Relaxed structures: RuO2

Films of RuO2 with (001) faces were cut to different thicknesses. Each has the bulk's composition, and bare surfaces. The in-plane lattice was held at the bulk's, and all atoms relaxed.

The (001) surface of RuO2 (P42/mnm), 10.8 Å film, relaxed in PBEsol:
21
Lattice="4.4662 0 0 0 4.4662 0 0 0 22.2748" pbc="T T F"
O 3.521 0.945 6.583
Ru 2.233 2.233 6.645
O 0.945 3.521 6.583
Ru 0 0 7.932
O 1.361 1.361 8.083
O 3.105 3.105 8.083
O 3.609 0.857 9.586
Ru 2.233 2.233 9.62
O 0.857 3.609 9.586
Ru 0 0 11.137
O 1.367 1.367 11.137
O 3.099 3.099 11.137
O 3.609 0.857 12.689
Ru 2.233 2.233 12.655
O 0.857 3.609 12.689
O 1.361 1.361 14.191
O 3.105 3.105 14.191
Ru 0 0 14.343
Ru 2.233 2.233 15.63
O 3.521 0.945 15.692
O 0.945 3.521 15.692

The (001) surface of RuO2 (P42/mnm), 15.5 Å film, relaxed in PBEsol:
30
Lattice="4.4662 0 0 0 4.4662 0 0 0 26.9123" pbc="T T F"
O 3.52 0.946 6.577
Ru 2.233 2.233 6.645
O 0.946 3.52 6.577
Ru 0 0 7.925
O 1.361 1.361 8.084
O 3.105 3.105 8.084
O 3.607 0.859 9.575
Ru 2.233 2.233 9.628
O 0.859 3.607 9.575
Ru 0 0 11.115
O 1.368 1.368 11.144
O 3.099 3.099 11.144
O 3.601 0.865 12.671
Ru 2.233 2.233 12.696
O 0.865 3.601 12.671
Ru 0 0 14.216
O 1.368 1.368 14.241
O 3.098 3.098 14.241
O 3.601 0.866 15.769
Ru 2.233 2.233 15.798
O 0.866 3.601 15.769
Ru 0 0 17.285
O 1.374 1.374 17.337
O 3.092 3.092 17.337
O 3.594 0.872 18.828
O 0.872 3.594 18.828
Ru 2.233 2.233 18.987
Ru 0 0 20.268
O 1.287 1.287 20.335
O 3.179 3.179 20.335

The (001) surface of RuO2 (P42/mnm), 20.1 Å film, relaxed in PBEsol:
39
Lattice="4.4662 0 0 0 4.4662 0 0 0 31.5497" pbc="T T F"
O 3.52 0.946 6.578
Ru 2.233 2.233 6.644
O 0.946 3.52 6.578
Ru 0 0 7.926
O 1.361 1.361 8.084
O 3.105 3.105 8.084
O 3.607 0.859 9.576
Ru 2.233 2.233 9.626
O 0.859 3.607 9.576
Ru 0 0 11.117
O 1.368 1.368 11.143
O 3.098 3.098 11.143
O 3.604 0.863 12.673
Ru 2.233 2.233 12.693
O 0.863 3.604 12.673
Ru 0 0 14.229
O 1.365 1.365 14.23
O 3.101 3.101 14.23
O 3.596 0.87 15.775
Ru 2.233 2.233 15.775
O 0.87 3.596 15.775
Ru 0 0 17.321
O 1.365 1.365 17.32
O 3.101 3.101 17.32
O 3.604 0.863 18.877
Ru 2.233 2.233 18.856
O 0.863 3.604 18.877
Ru 0 0 20.433
O 1.368 1.368 20.407
O 3.098 3.098 20.407
Ru 2.233 2.233 21.923
O 3.607 0.859 21.974
O 0.859 3.607 21.974
O 1.361 1.361 23.466
O 3.105 3.105 23.466
Ru 0 0 23.624
Ru 2.233 2.233 24.905
O 3.52 0.946 24.971
O 0.946 3.52 24.971
